Computed properties of FeCo4Pd (P3m1)

The starting structure is that of Co (P6_3/mmc), with 1/6 of the Co replaced by Pd and 1/6 of the Co replaced by Fe in one ordered arrangement.

We optimised the atoms and lattice with plane-wave PBEsol in VASP, keeping the symmetry. We then ran SCAN+rVV10 (VASP) on the result. For comparison we relaxed it with the machine-learned potential PET-OMat-S and r2SCAN (VASP).

Computing times, on virtual CPUs of a shared Intel Xeon server
Method | k-points | One run
PBEsol (VASP) | 18×18×3 | not given
SCAN+rVV10 (VASP) | 18×18×3 | not given
r2SCAN (VASP) | 18×18×3 | not given
PET-OMat-S | n/a | under 1 s on 1 CPU
PBEsol+DMFT (w2dynamics) | 24×24×4 | 18 min on 16 CPUs
One run is the wall time to compute the 6-atom cell from scratch, at fixed geometry with those k-points, plus any analysis of its bands, orbitals and charges, which differs between methods. DMFT's k-points and times are for primitive cells, which can have fewer atoms, and one run covers its bands and all the iterations of its loop.

SCAN+rVV10 is the meta-GGA SCAN with nonlocal correlation for dispersion forces. The density of states is a broadened average over interpolated bands, and can be 20% or more from the value at the Fermi level itself. The spins were started parallel, and another order may lie lower.

The crystal is trigonal (P3m1). Its primitive cell in POSCAR format:
FeCo4Pd
1.0
2.536 0 0
-1.268 2.1962 0
0 0 12.2303
Fe Co Pd
1 4 1
Direct
0.6667 0.3333 0.761
0.6667 0.3333 0.0845
0 0 0.2453
0.6667 0.3333 0.4013
0 0 0.9273
0 0 0.5807

Property | Method and value
Formation energy (eV/atom) | PBEsol gives 0.082, PET-OMat-S gives 0.055, r2SCAN gives 0.052
Spin moment per atom (μB) | PBEsol gives 1.55, SCAN+rVV10 gives 1.72, r2SCAN gives 1.74
Volume per atom (Å³) | PBEsol gives 11.35, PET-OMat-S gives 11.70, r2SCAN gives 11.79
Bulk modulus (GPa) | PET-OMat-S gives 137
Density of states at E_F (states/eV per atom) | PBEsol gives 0.92, SCAN+rVV10 gives 0.67, r2SCAN gives 0.57

It has no band gap in PBEsol, and the states at the Fermi level are mainly Co d. Dynamical mean-field theory (PBEsol+DMFT in w2dynamics; U = 7.3 eV and J = 0.88 eV on Co d; U = 6.6 eV and J = 0.82 eV on Fe d; U = 5.1 eV and J = 0.7 eV on Pd d) describes the paramagnet at 600 K. Such results depend on U and J. The paramagnet is a metal whose carriers scatter off the localised d electrons of Fe, so no mass enhancement is given. It has unscreened d moments of up to 2.1 μB.

At 0 K, PET-OMat-S finds no imaginary vibration at the zone centre. In PBEsol it is unstable against its elements.